Relaxed structures: Pt12AuSb3

One point defect at a time was put into Pt12AuSb3: Pt vacancy (site 1 of 5); Sb interstitial. The perfect cell has 32 atoms. Its lattice was held, and the atoms relaxed.

Pt12AuSb3 (P4/mmm), relaxed in r2SCAN+SOC:
{"group": "P4/mmm", "cell": {"a": 4.024, "c": 16.258}, "sites": [["Au", "1c", 0.5, 0.5, 0], ["Pt", "1a", 0, 0, 0], ["Pt", "1b", 0, 0, 0.5], ["Pt", "2g", 0, 0, 0.2573], ["Pt", "4i", 0, 0.5, 0.1235], ["Pt", "4i", 0, 0.5, 0.3774], ["Sb", "1d", 0.5, 0.5, 0.5], ["Sb", "2h", 0.5, 0.5, 0.2356]]}

A neutral Pt vacancy (site 1 of 5) in Pt12AuSb3 (P4/mmm), 32-atom cell, relaxed in r2SCAN:
{"group": "I4/mmm", "cell": {"a": 5.7, "c": 32.446}, "sites": [["Au", "4c", 0, 0.5, 0], ["Pt", "2b", 0, 0, 0.5], ["Pt", "4e", 0, 0, 0.1269], ["Pt", "4e", 0, 0, 0.2505], ["Pt", "4e", 0, 0, 0.369], ["Pt", "16m", 0.2477, 0.2477, 0.1888], ["Pt", "16m", 0.2487, 0.2487, 0.0605], ["Sb", "4d", 0, 0.5, 0.25], ["Sb", "8g", 0, 0.5, 0.1159]]}

A neutral Pt vacancy (site 1 of 5) in Pt12AuSb3 (P4/mmm), 32-atom cell, relaxed in PBEsol:
{"group": "I4/mmm", "cell": {"a": 5.668, "c": 32.239}, "sites": [["Au", "4c", 0, 0.5, 0], ["Pt", "2b", 0, 0, 0.5], ["Pt", "4e", 0, 0, 0.1263], ["Pt", "4e", 0, 0, 0.2505], ["Pt", "4e", 0, 0, 0.3699], ["Pt", "16m", 0.2478, 0.2478, 0.1883], ["Pt", "16m", 0.2489, 0.2489, 0.0604], ["Sb", "4d", 0, 0.5, 0.25], ["Sb", "8g", 0, 0.5, 0.1167]]}

A neutral Pt vacancy (site 1 of 5) in Pt12AuSb3 (P4/mmm), 32-atom cell, relaxed in r2SCAN+SOC:
{"group": "I4/mmm", "cell": {"a": 5.691, "c": 32.516}, "sites": [["Au", "4c", 0, 0.5, 0], ["Pt", "2b", 0, 0, 0.5], ["Pt", "4e", 0, 0, 0.1272], ["Pt", "4e", 0, 0, 0.2503], ["Pt", "4e", 0, 0, 0.3694], ["Pt", "16m", 0.2482, 0.2482, 0.1887], ["Pt", "16m", 0.2486, 0.2486, 0.0603], ["Sb", "4d", 0, 0.5, 0.25], ["Sb", "8g", 0, 0.5, 0.1161]]}

A neutral Sb interstitial in Pt12AuSb3 (P4/mmm), 32-atom cell, relaxed in r2SCAN (doubtful: the cell's symmetry or starting geometry may have kept it from a lower structure):
{"group": "I4mm", "cell": {"a": 5.7, "c": 32.446}, "sites": [["Au", "2a", 0, 0, 0.0081], ["Au", "2a", 0, 0, 0.5039], ["Pt", "4b", 0, 0.5, 0.005], ["Pt", "4b", 0, 0.5, 0.1238], ["Pt", "4b", 0, 0.5, 0.2419], ["Pt", "4b", 0, 0.5, 0.3683], ["Pt", "8c", 0.2286, 0.2286, 0.9459], ["Pt", "8c", 0.2315, 0.2315, 0.8023], ["Pt", "8c", 0.2477, 0.2477, 0.5641], ["Pt", "8c", 0.2497, 0.2497, 0.6817], ["Sb", "2a", 0, 0, 0.1184], ["Sb", "2a", 0, 0, 0.24], ["Sb", "2a", 0, 0, 0.3384], ["Sb", "2a", 0, 0, 0.4144], ["Sb", "2a", 0, 0, 0.6191], ["Sb", "2a", 0, 0, 0.7386], ["Sb", "2a", 0, 0, 0.881]]}

A neutral Sb interstitial in Pt12AuSb3 (P4/mmm), 32-atom cell, relaxed in PBEsol (doubtful: the cell's symmetry or starting geometry may have kept it from a lower structure):
{"group": "I4mm", "cell": {"a": 5.668, "c": 32.239}, "sites": [["Au", "2a", 0, 0, 0.0079], ["Au", "2a", 0, 0, 0.5035], ["Pt", "4b", 0, 0.5, 0.0045], ["Pt", "4b", 0, 0.5, 0.1233], ["Pt", "4b", 0, 0.5, 0.2417], ["Pt", "4b", 0, 0.5, 0.3715], ["Pt", "8c", 0.2281, 0.2281, 0.9456], ["Pt", "8c", 0.2305, 0.2305, 0.8029], ["Pt", "8c", 0.2475, 0.2475, 0.5636], ["Pt", "8c", 0.25, 0.25, 0.6813], ["Sb", "2a", 0, 0, 0.1186], ["Sb", "2a", 0, 0, 0.2406], ["Sb", "2a", 0, 0, 0.3384], ["Sb", "2a", 0, 0, 0.4141], ["Sb", "2a", 0, 0, 0.6194], ["Sb", "2a", 0, 0, 0.7388], ["Sb", "2a", 0, 0, 0.8786]]}

A neutral Sb interstitial in Pt12AuSb3 (P4/mmm), 32-atom cell, relaxed in r2SCAN+SOC (doubtful: the cell's symmetry or starting geometry may have kept it from a lower structure):
{"group": "I4mm", "cell": {"a": 5.691, "c": 32.516}, "sites": [["Au", "2a", 0, 0, 0.0082], ["Au", "2a", 0, 0, 0.5041], ["Pt", "4b", 0, 0.5, 0.0051], ["Pt", "4b", 0, 0.5, 0.1239], ["Pt", "4b", 0, 0.5, 0.2418], ["Pt", "4b", 0, 0.5, 0.3677], ["Pt", "8c", 0.2289, 0.2289, 0.9462], ["Pt", "8c", 0.2314, 0.2314, 0.8021], ["Pt", "8c", 0.2476, 0.2476, 0.564], ["Pt", "8c", 0.2499, 0.2499, 0.6816], ["Sb", "2a", 0, 0, 0.1185], ["Sb", "2a", 0, 0, 0.2402], ["Sb", "2a", 0, 0, 0.3385], ["Sb", "2a", 0, 0, 0.4143], ["Sb", "2a", 0, 0, 0.6194], ["Sb", "2a", 0, 0, 0.7386], ["Sb", "2a", 0, 0, 0.881]]}
